Crystal record: RbNaCdTeSe (Ama2)

RbNaCdTeSe was modelled from RbNaCdTe2 (I-4m2) by rearranging the Na and Cd atoms into a pattern of space group Cccm, then replacing 50% of the Te by Se in an ordered pattern.

How was it computed?
Structure relaxed by PBEsol in the program VASP. Also run on that structure: the hybrid HSE06 (VASP) and the hybrid RS-DDH (VASP). Relaxed separately: the machine-learned potential SevenNet-0.

Computing times, on virtual CPUs of a shared Intel Xeon server
Method | k-points | One run
PBEsol (VASP) | 4×4×4 | 4.3 min on 1 CPU
HSE06 (VASP) | 3×3×2 | 1.8 min on 16 CPUs
RS-DDH (VASP) | 3×3×2 | 3.5 min on 16 CPUs
SevenNet-0 | n/a | under 1 s on 1 CPU
One run is the wall time to compute the 10-atom cell from scratch, at fixed geometry with those k-points, plus any analysis of its bands, orbitals and charges, which differs between methods. One run of RS-DDH (VASP) leaves out the run for its permittivity.

Spin-orbit coupling is left out of the properties listed below, though the crystal holds Te. RS-DDH is a range-separated dielectric-dependent hybrid on PBE, with a quarter of exact exchange within the Thomas-Fermi range and a share 1/ε∞ beyond it. By the cell's electronic permittivity in PBEsol, 1/ε∞ is 19.0%.

What does the calculation predict?
Band gap (eV): PBEsol gives 1.40, HSE06 gives 2.32, RS-DDH gives 2.64
Formation energy (eV/atom): PBEsol gives −0.845, SevenNet-0 gives −0.908
Volume per atom (Å³): PBEsol gives 32.23, SevenNet-0 gives 34.61
Harmonic-mean electron mass (m_e): PBEsol gives 0.182
Harmonic-mean hole mass (m_e): PBEsol gives 0.45

In PBEsol the gap is direct in this ordered cell; the valence edge is mainly Se p and Te p.

What is known of its stability?
At 0 K, PBEsol finds almost no stiffness against one strain.

Where are the atoms?
{"space_group": "Ama2 (No. 40)", "abc_angstrom": [6.592, 14.709, 6.648], "angles": [90, 90, 90], "sites": [["Na", "4a", 0, 0, 0.488], ["Cd", "4a", 0, 0, 0.0008], ["Rb", "4b", 0.25, 0.2497, 0.7706], ["Te", "4b", 0.25, 0.3778, 0.2719], ["Se", "4b", 0.25, 0.1051, 0.2188]]}